Relaxed structures: BiSbSe3

In a sheet of BiSbSe3, every Bi atom was replaced by Sc, Ga or In. Each began in the structure of BiSbSe3, and the atoms and the in-plane lattice relaxed within its symmetry.

A sheet of ScSbSe3, relaxed in PBE (GPAW):
5
Lattice="3.978 0 0 -1.989 3.4451 0 0 0 19.637" pbc="T T F"
Se 1.989 1.148 6.397
Sb 0 2.297 7.959
Se 0 0 9.936
Sc 1.989 1.148 11.675
Se 0 2.297 12.957

A sheet of GaSbSe3, unstable to distortion according to a learned potential, relaxed in PBE (GPAW):
5
Lattice="3.9123 0 0 -1.9561 3.3881 0 0 0 19.4894" pbc="T T F"
Se 1.956 1.129 6.335
Sb 0 2.259 7.945
Se 0 0 9.879
Ga 1.956 1.129 11.596
Se 0 2.259 12.802

A sheet of InSbSe3, relaxed in PBE (GPAW):
5
Lattice="4.0464 0 0 -2.0232 3.5043 0 0 0 19.702" pbc="T T F"
Se 2.023 1.168 6.447
Sb 0 2.336 7.99
Se 0 0 9.883
In 2.023 1.168 11.721
Se 0 2.336 13.043

A sheet of InSbSe3, held on the lattice of BiSbSe3, relaxed in PBE (GPAW):
5
Lattice="4.1193 0 0 -2.0596 3.5674 0 0 0 19.9453" pbc="T T F"
Se 2.06 1.189 6.633
Sb 0 2.378 8.138
Se 0 0 9.997
In 2.06 1.189 11.817
Se 0 2.378 13.104
